Relaxed structures: TiNb6Ga

In TiNb6Ga, one Ga atom in 4 was replaced by Al or Si. All runs used one cell of 32 atoms, in which the atoms and the lattice relaxed.

Al substituting for Ga in TiNb6Ga (Amm2), 1 in 4, relaxed in r2SCAN:
{"group": "Imm2", "cell": {"a": 9.093, "b": 13.475, "c": 9.179}, "sites": [["Al", "2b", 0, 0.5, 0.2517], ["Ga", "2a", 0, 0, 0.2484], ["Ga", "4d", 0, 0.2547, 0.2492], ["Nb", "2a", 0, 0, 0.7557], ["Nb", "2b", 0, 0.5, 0.755], ["Nb", "4c", 0.2473, 0, 0.501], ["Nb", "4c", 0.2492, 0.5, 0.5026], ["Nb", "4d", 0, 0.1257, 0.4993], ["Nb", "4d", 0, 0.25, 0.7549], ["Nb", "4d", 0, 0.3752, 0.5054], ["Nb", "8e", 0.2429, 0.1245, 0.751], ["Nb", "8e", 0.2483, 0.3742, 0.7508], ["Nb", "8e", 0.2484, 0.25, 0.5016], ["Ti", "4d", 0, 0.1265, 0.0025], ["Ti", "4d", 0, 0.376, 0.9975]]}

Al substituting for Ga in TiNb6Ga (Amm2), 1 in 4, relaxed in PBEsol:
{"group": "Imm2", "cell": {"a": 9.028, "b": 13.35, "c": 9.081}, "sites": [["Al", "2b", 0, 0.5, 0.7486], ["Ga", "2a", 0, 0, 0.7517], ["Ga", "4d", 0, 0.2541, 0.7509], ["Nb", "2a", 0, 0, 0.2451], ["Nb", "2b", 0, 0.5, 0.2456], ["Nb", "4c", 0.2486, 0, 0.4986], ["Nb", "4c", 0.2496, 0.5, 0.4975], ["Nb", "4d", 0, 0.1254, 0.4996], ["Nb", "4d", 0, 0.2499, 0.2458], ["Nb", "4d", 0, 0.3749, 0.4938], ["Nb", "8e", 0.2429, 0.1246, 0.2487], ["Nb", "8e", 0.2481, 0.3743, 0.2489], ["Nb", "8e", 0.2492, 0.25, 0.4981], ["Ti", "4d", 0, 0.1261, 0.9989], ["Ti", "4d", 0, 0.3756, 0.0036]]}

Si substituting for Ga in TiNb6Ga (Amm2), 1 in 4, relaxed in r2SCAN:
{"group": "Imm2", "cell": {"a": 9.06, "b": 13.547, "c": 9.117}, "sites": [["Ga", "2a", 0, 0, 0.2508], ["Ga", "4d", 0, 0.2419, 0.2491], ["Nb", "2a", 0, 0, 0.7536], ["Nb", "2b", 0, 0.5, 0.7555], ["Nb", "4c", 0.2453, 0.5, 0.4989], ["Nb", "4c", 0.2466, 0.5, 0.006], ["Nb", "4d", 0, 0.1237, 0.5062], ["Nb", "4d", 0, 0.2496, 0.7547], ["Nb", "4d", 0, 0.3746, 0.4944], ["Nb", "8e", 0.243, 0.3763, 0.7504], ["Nb", "8e", 0.2455, 0.3745, 0.2504], ["Nb", "8e", 0.2492, 0.2502, 0.502], ["Si", "2b", 0, 0.5, 0.2489], ["Ti", "4d", 0, 0.1219, 0.9972], ["Ti", "4d", 0, 0.3731, 0.0077]]}

Si substituting for Ga in TiNb6Ga (Amm2), 1 in 4, relaxed in PBEsol:
{"group": "Imm2", "cell": {"a": 9.001, "b": 13.383, "c": 9.036}, "sites": [["Ga", "2a", 0, 0, 0.2502], ["Ga", "4d", 0, 0.2442, 0.249], ["Nb", "2a", 0, 0, 0.7538], ["Nb", "2b", 0, 0.5, 0.7547], ["Nb", "4c", 0.2472, 0.5, 0.5], ["Nb", "4c", 0.2478, 0.5, 0.0047], ["Nb", "4d", 0, 0.1244, 0.5061], ["Nb", "4d", 0, 0.2498, 0.7541], ["Nb", "4d", 0, 0.3754, 0.4968], ["Nb", "8e", 0.2436, 0.3757, 0.751], ["Nb", "8e", 0.2477, 0.375, 0.2509], ["Nb", "8e", 0.2497, 0.2501, 0.502], ["Si", "2b", 0, 0.5, 0.2494], ["Ti", "4d", 0, 0.1232, 0.9969], ["Ti", "4d", 0, 0.3744, 0.0048]]}
